Relaxed structures: Nb5Bi

In Nb5Bi, a fraction x of the Nb atoms was replaced by Ta. Every composition used one cell of 6 atoms with 5 of these sites, and the atoms and the lattice relaxed.

Nb5Bi (Cmmm), relaxed in mBEEF (VASP):
{"group": "Cmmm", "cell": {"a": 4.601, "b": 13.79, "c": 3.507}, "sites": [["Bi", "2c", 0, 0.5, 0.5], ["Nb", "2a", 0, 0, 0], ["Nb", "4i", 0, 0.3242, 0], ["Nb", "4j", 0, 0.1631, 0.5]]}

Nb5Bi (Cmmm), relaxed in r2SCAN+D3(BJ)-ATM (our DFT code):
{"group": "Cmmm", "cell": {"a": 4.628, "b": 13.824, "c": 3.528}, "sites": [["Bi", "2c", 0, 0.5, 0.5], ["Nb", "2a", 0, 0, 0], ["Nb", "4i", 0, 0.3245, 0], ["Nb", "4j", 0, 0.163, 0.5]]}

Nb5Bi (Cmmm), relaxed in HSE06 (our DFT code):
{"group": "Cmmm", "cell": {"a": 4.613, "b": 13.782, "c": 3.538}, "sites": [["Bi", "2c", 0, 0.5, 0.5], ["Nb", "2a", 0, 0, 0], ["Nb", "4i", 0, 0.3246, 0], ["Nb", "4j", 0, 0.1625, 0.5]]}

Nb5Bi (Cmmm), relaxed in WC (SIESTA):
{"group": "Cmmm", "cell": {"a": 4.655, "b": 13.84, "c": 3.497}, "sites": [["Bi", "2c", 0, 0.5, 0.5], ["Nb", "2a", 0, 0, 0], ["Nb", "4i", 0, 0.3227, 0], ["Nb", "4j", 0, 0.1642, 0.5]]}

Ta2Nb3Bi (Amm2), relaxed in PBEsol (our DFT code):
{"group": "Amm2", "cell": {"a": 3.503, "b": 4.63, "c": 13.731}, "sites": [["Bi", "2b", 0.5, 0, 0.4992], ["Nb", "2a", 0, 0, 0.3232], ["Nb", "2b", 0.5, 0, 0.1634], ["Nb", "2b", 0.5, 0, 0.8366], ["Ta", "2a", 0, 0, 0.001], ["Ta", "2a", 0, 0, 0.6767]]}

Ta2Nb3Bi (Amm2), relaxed in HSE06 (our DFT code):
{"group": "Amm2", "cell": {"a": 3.557, "b": 4.63, "c": 13.708}, "sites": [["Bi", "2b", 0.5, 0, 0.4991], ["Nb", "2a", 0, 0, 0.3245], ["Nb", "2b", 0.5, 0, 0.1623], ["Nb", "2b", 0.5, 0, 0.8376], ["Ta", "2a", 0, 0, 0.001], ["Ta", "2a", 0, 0, 0.6755]]}

Ta3Nb2Bi (Cmmm), relaxed in PBEsol (our DFT code):
{"group": "Cmmm", "cell": {"a": 4.619, "b": 13.738, "c": 3.51}, "sites": [["Bi", "2c", 0, 0.5, 0.5], ["Nb", "4j", 0, 0.1629, 0.5], ["Ta", "2a", 0, 0, 0], ["Ta", "4i", 0, 0.3223, 0]]}

Ta3Nb2Bi (Cmmm), relaxed in mBEEF (VASP):
{"group": "Cmmm", "cell": {"a": 4.601, "b": 13.678, "c": 3.507}, "sites": [["Bi", "2c", 0, 0.5, 0.5], ["Nb", "4j", 0, 0.1625, 0.5], ["Ta", "2a", 0, 0, 0], ["Ta", "4i", 0, 0.322, 0]]}

Ta3Nb2Bi (Cmmm), relaxed in r2SCAN+D3(BJ)-ATM (our DFT code):
{"group": "Cmmm", "cell": {"a": 4.627, "b": 13.742, "c": 3.546}, "sites": [["Bi", "2c", 0, 0.5, 0.5], ["Nb", "4j", 0, 0.1623, 0.5], ["Ta", "2a", 0, 0, 0], ["Ta", "4i", 0, 0.3233, 0]]}

Ta3Nb2Bi (Cmmm), relaxed in HSE06 (our DFT code):
{"group": "Cmmm", "cell": {"a": 4.625, "b": 13.703, "c": 3.564}, "sites": [["Bi", "2c", 0, 0.5, 0.5], ["Nb", "4j", 0, 0.162, 0.5], ["Ta", "2a", 0, 0, 0], ["Ta", "4i", 0, 0.3236, 0]]}

Ta3Nb2Bi (Cmmm), relaxed in WC (SIESTA):
{"group": "Cmmm", "cell": {"a": 4.65, "b": 13.779, "c": 3.52}, "sites": [["Bi", "2c", 0, 0.5, 0.5], ["Nb", "4j", 0, 0.1632, 0.5], ["Ta", "2a", 0, 0, 0], ["Ta", "4i", 0, 0.3213, 0]]}

Ta4NbBi (Amm2), relaxed in PBEsol (our DFT code):
{"group": "Amm2", "cell": {"a": 3.509, "b": 4.62, "c": 13.745}, "sites": [["Bi", "2b", 0.5, 0, 0.4995], ["Nb", "2b", 0.5, 0, 0.8366], ["Ta", "2a", 0, 0, 0.0003], ["Ta", "2a", 0, 0, 0.3232], ["Ta", "2a", 0, 0, 0.6768], ["Ta", "2b", 0.5, 0, 0.1635]]}

Ta4NbBi (Amm2), relaxed in HSE06 (our DFT code):
{"group": "Amm2", "cell": {"a": 3.566, "b": 4.627, "c": 13.697}, "sites": [["Bi", "2b", 0.5, 0, 0.4996], ["Nb", "2b", 0.5, 0, 0.8373], ["Ta", "2a", 0, 0, 0.325], ["Ta", "2a", 0, 0, 0.6754], ["Ta", "2a", 0, 0, 0], ["Ta", "2b", 0.5, 0, 0.1627]]}

Ta5Bi (Cmmm), relaxed in r2SCAN+D3(BJ)-ATM (our DFT code):
{"group": "Cmmm", "cell": {"a": 4.63, "b": 13.73, "c": 3.54}, "sites": [["Bi", "2c", 0, 0.5, 0.5], ["Ta", "2a", 0, 0, 0], ["Ta", "4i", 0, 0.3255, 0], ["Ta", "4j", 0, 0.1635, 0.5]]}

Ta5Bi (Cmmm), relaxed in HSE06 (our DFT code):
{"group": "Cmmm", "cell": {"a": 4.634, "b": 13.684, "c": 3.567}, "sites": [["Bi", "2c", 0, 0.5, 0.5], ["Ta", "2a", 0, 0, 0], ["Ta", "4i", 0, 0.3261, 0], ["Ta", "4j", 0, 0.1635, 0.5]]}

Ta5Bi (Cmmm), relaxed in WC (SIESTA):
{"group": "Cmmm", "cell": {"a": 4.654, "b": 13.792, "c": 3.513}, "sites": [["Bi", "2c", 0, 0.5, 0.5], ["Ta", "2a", 0, 0, 0], ["Ta", "4i", 0, 0.3232, 0], ["Ta", "4j", 0, 0.1645, 0.5]]}
